Relaxed structures: ZnSnN2

The Zn and Sn atoms of ZnSnN2 were arranged in different patterns on the sites that they share. All patterns used one cell of 16 atoms with 8 of these sites, and the atoms and the lattice relaxed.

ZnSnN2 (P-4m2), relaxed in PBE (VASP):
{"group": "P-4m2", "cell": {"a": 3.416, "c": 4.769}, "sites": [["N", "2g", 0, 0.5, 0.7446], ["Sn", "1b", 0.5, 0.5, 0], ["Zn", "1d", 0, 0, 0.5]]}
